Relaxed structures: Nb2AlC

Hydrostatic pressure was applied to Nb2AlC. The atoms and the lattice relaxed at each pressure.

Nb2AlC (P63/mmc), at 2 GPa, relaxed in PBEsol (our DFT code):
{"group": "P6_3/mmc", "cell": {"a": 3.08, "c": 13.796}, "sites": [["Al", "2d", "1/3", "2/3", 0.75], ["C", "2a", 0, 0, 0], ["Nb", "4f", "1/3", "2/3", 0.0894]]}

Nb2AlC (P63/mmc), at 2 GPa, relaxed in PBE (VASP):
{"group": "P6_3/mmc", "cell": {"a": 3.104, "c": 13.88}, "sites": [["Al", "2d", "1/3", "2/3", 0.75], ["C", "2a", 0, 0, 0], ["Nb", "4f", "1/3", "2/3", 0.0895]]}

Nb2AlC (P63/mmc), at 4 GPa, relaxed in PBEsol (our DFT code):
{"group": "P6_3/mmc", "cell": {"a": 3.07, "c": 13.75}, "sites": [["Al", "2d", "1/3", "2/3", 0.75], ["C", "2a", 0, 0, 0], ["Nb", "4f", "1/3", "2/3", 0.0898]]}

Nb2AlC (P63/mmc), at 4 GPa, relaxed in PBE (VASP):
{"group": "P6_3/mmc", "cell": {"a": 3.093, "c": 13.833}, "sites": [["Al", "2d", "1/3", "2/3", 0.75], ["C", "2a", 0, 0, 0], ["Nb", "4f", "1/3", "2/3", 0.0898]]}

Nb2AlC (P63/mmc), at 6 GPa, relaxed in PBEsol (our DFT code):
{"group": "P6_3/mmc", "cell": {"a": 3.059, "c": 13.707}, "sites": [["Al", "2d", "1/3", "2/3", 0.75], ["C", "2a", 0, 0, 0], ["Nb", "4f", "1/3", "2/3", 0.0901]]}

Nb2AlC (P63/mmc), at 6 GPa, relaxed in r2SCAN (our DFT code):
{"group": "P6_3/mmc", "cell": {"a": 3.072, "c": 13.812}, "sites": [["Al", "2d", "1/3", "2/3", 0.75], ["C", "2a", 0, 0, 0], ["Nb", "4f", "1/3", "2/3", 0.0906]]}
